Relaxed structures: Ti2HfMoC4

A uniaxial stress strained Ti2HfMoC4 along [010]. Positive strain is tensile. Indices refer to the conventional cell of the ordered crystal (C2/m). On the hexagonal axes of the simpler crystal in which Mo and Hf aren't told apart, [010] is of the type <11-20>. The atoms and the rest of the lattice relaxed, so that the only stress is the imposed one.

Ti2HfMoC4 (C2/m), relaxed in LDA (SIESTA):
{"group": "C2/m", "cell": {"a": 10.204, "b": 3.083, "c": 5.337, "beta": 100.15}, "sites": [["C", "4i", 0.128, 0, 0.3828], ["C", "4i", 0.1298, 0.5, 0.8694], ["Hf", "2a", 0, 0, 0], ["Mo", "2d", 0, 0.5, 0.5], ["Ti", "4i", 0.2478, 0.5, 0.2522]]}

Ti2HfMoC4 (C2/m), -2.4% uniaxial strain along [010], relaxed in r2SCAN (VASP):
{"group": "C2/m", "cell": {"a": 10.403, "b": 3.047, "c": 5.429, "beta": 100.3}, "sites": [["C", "4i", 0.1277, 0, 0.382], ["C", "4i", 0.1293, 0.5, 0.8688], ["Hf", "2a", 0, 0, 0], ["Mo", "2d", 0, 0.5, 0.5], ["Ti", "4i", 0.2486, 0.5, 0.2527]]}

Ti2HfMoC4 (C2/m), -2.4% uniaxial strain along [010], relaxed in PBEsol (VASP):
{"group": "C2/m", "cell": {"a": 10.326, "b": 3.025, "c": 5.391, "beta": 100.39}, "sites": [["C", "4i", 0.1278, 0, 0.3827], ["C", "4i", 0.1298, 0.5, 0.8683], ["Hf", "2a", 0, 0, 0], ["Mo", "2d", 0, 0.5, 0.5], ["Ti", "4i", 0.2483, 0.5, 0.2524]]}

Ti2HfMoC4 (C2/m), -2.4% uniaxial strain along [010], relaxed in LDA (SIESTA):
{"group": "C2/m", "cell": {"a": 10.28, "b": 3.009, "c": 5.362, "beta": 100.4}, "sites": [["C", "4i", 0.1281, 0, 0.3825], ["C", "4i", 0.13, 0.5, 0.8687], ["Hf", "2a", 0, 0, 0], ["Mo", "2d", 0, 0.5, 0.5], ["Ti", "4i", 0.2482, 0.5, 0.252]]}

Ti2HfMoC4 (C2/m), -1.2% uniaxial strain along [010], relaxed in r2SCAN (VASP):
{"group": "C2/m", "cell": {"a": 10.368, "b": 3.085, "c": 5.417, "beta": 100.22}, "sites": [["C", "4i", 0.1276, 0, 0.3821], ["C", "4i", 0.1291, 0.5, 0.869], ["Hf", "2a", 0, 0, 0], ["Mo", "2d", 0, 0.5, 0.5], ["Ti", "4i", 0.2484, 0.5, 0.2527]]}

Ti2HfMoC4 (C2/m), -1.2% uniaxial strain along [010], relaxed in PBEsol (VASP):
{"group": "C2/m", "cell": {"a": 10.287, "b": 3.062, "c": 5.378, "beta": 100.27}, "sites": [["C", "4i", 0.1278, 0, 0.3828], ["C", "4i", 0.1297, 0.5, 0.8686], ["Hf", "2a", 0, 0, 0], ["Mo", "2d", 0, 0.5, 0.5], ["Ti", "4i", 0.2481, 0.5, 0.2525]]}

Ti2HfMoC4 (C2/m), -1.2% uniaxial strain along [010], relaxed in LDA (SIESTA):
{"group": "C2/m", "cell": {"a": 10.241, "b": 3.046, "c": 5.349, "beta": 100.27}, "sites": [["C", "4i", 0.1281, 0, 0.3826], ["C", "4i", 0.1299, 0.5, 0.869], ["Hf", "2a", 0, 0, 0], ["Mo", "2d", 0, 0.5, 0.5], ["Ti", "4i", 0.248, 0.5, 0.2521]]}

Ti2HfMoC4 (C2/m), +1.2% uniaxial strain along [010], relaxed in r2SCAN (VASP):
{"group": "C2/m", "cell": {"a": 10.305, "b": 3.16, "c": 5.392, "beta": 100.11}, "sites": [["C", "4i", 0.1276, 0, 0.3825], ["C", "4i", 0.1288, 0.5, 0.8697], ["Hf", "2a", 0, 0, 0], ["Mo", "2d", 0, 0.5, 0.5], ["Ti", "4i", 0.2481, 0.5, 0.2527]]}

Ti2HfMoC4 (C2/m), +1.2% uniaxial strain along [010], relaxed in PBEsol (VASP):
{"group": "C2/m", "cell": {"a": 10.216, "b": 3.136, "c": 5.354, "beta": 100.07}, "sites": [["C", "4i", 0.1277, 0, 0.3831], ["C", "4i", 0.1294, 0.5, 0.8692], ["Hf", "2a", 0, 0, 0], ["Mo", "2d", 0, 0.5, 0.5], ["Ti", "4i", 0.2477, 0.5, 0.2525]]}

Ti2HfMoC4 (C2/m), +1.2% uniaxial strain along [010], relaxed in LDA (SIESTA):
{"group": "C2/m", "cell": {"a": 10.168, "b": 3.12, "c": 5.325, "beta": 100.05}, "sites": [["C", "4i", 0.128, 0, 0.383], ["C", "4i", 0.1297, 0.5, 0.8697], ["Hf", "2a", 0, 0, 0], ["Mo", "2d", 0, 0.5, 0.5], ["Ti", "4i", 0.2476, 0.5, 0.2522]]}

Ti2HfMoC4 (C2/m), +2.4% uniaxial strain along [010], relaxed in r2SCAN (VASP):
{"group": "C2/m", "cell": {"a": 10.276, "b": 3.197, "c": 5.38, "beta": 100.06}, "sites": [["C", "4i", 0.1276, 0, 0.3827], ["C", "4i", 0.1287, 0.5, 0.8699], ["Hf", "2a", 0, 0, 0], ["Mo", "2d", 0, 0.5, 0.5], ["Ti", "4i", 0.2479, 0.5, 0.2527]]}

Ti2HfMoC4 (C2/m), +2.4% uniaxial strain along [010], relaxed in PBEsol (VASP):
{"group": "C2/m", "cell": {"a": 10.184, "b": 3.173, "c": 5.342, "beta": 99.99}, "sites": [["C", "4i", 0.1277, 0, 0.3833], ["C", "4i", 0.1293, 0.5, 0.8695], ["Hf", "2a", 0, 0, 0], ["Mo", "2d", 0, 0.5, 0.5], ["Ti", "4i", 0.2475, 0.5, 0.2525]]}

Ti2HfMoC4 (C2/m), +2.4% uniaxial strain along [010], relaxed in LDA (SIESTA):
{"group": "C2/m", "cell": {"a": 10.135, "b": 3.157, "c": 5.314, "beta": 99.96}, "sites": [["C", "4i", 0.1279, 0, 0.3832], ["C", "4i", 0.1295, 0.5, 0.8699], ["Hf", "2a", 0, 0, 0], ["Mo", "2d", 0, 0.5, 0.5], ["Ti", "4i", 0.2475, 0.5, 0.2522]]}

Ti2HfMoC4 (C2/m), +2.4% uniaxial strain along [010], other dimensions held, relaxed in r2SCAN (VASP):
{"group": "C2/m", "cell": {"a": 10.335, "b": 3.197, "c": 5.404, "beta": 100.16}, "sites": [["C", "4i", 0.1275, 0, 0.3827], ["C", "4i", 0.1285, 0.5, 0.8698], ["Hf", "2a", 0, 0, 0], ["Mo", "2d", 0, 0.5, 0.5], ["Ti", "4i", 0.248, 0.5, 0.2528]]}

Ti2HfMoC4 (C2/m), +2.4% uniaxial strain along [010], other dimensions held, relaxed in PBEsol (VASP):
{"group": "C2/m", "cell": {"a": 10.251, "b": 3.173, "c": 5.366, "beta": 100.17}, "sites": [["C", "4i", 0.1276, 0, 0.3833], ["C", "4i", 0.1291, 0.5, 0.8694], ["Hf", "2a", 0, 0, 0], ["Mo", "2d", 0, 0.5, 0.5], ["Ti", "4i", 0.2477, 0.5, 0.2525]]}

Ti2HfMoC4 (C2/m), +2.4% uniaxial strain along [010], other dimensions held, relaxed in LDA (SIESTA):
{"group": "C2/m", "cell": {"a": 10.204, "b": 3.157, "c": 5.337, "beta": 100.16}, "sites": [["C", "4i", 0.1278, 0, 0.3832], ["C", "4i", 0.1294, 0.5, 0.8699], ["Hf", "2a", 0, 0, 0], ["Mo", "2d", 0, 0.5, 0.5], ["Ti", "4i", 0.2476, 0.5, 0.2522]]}
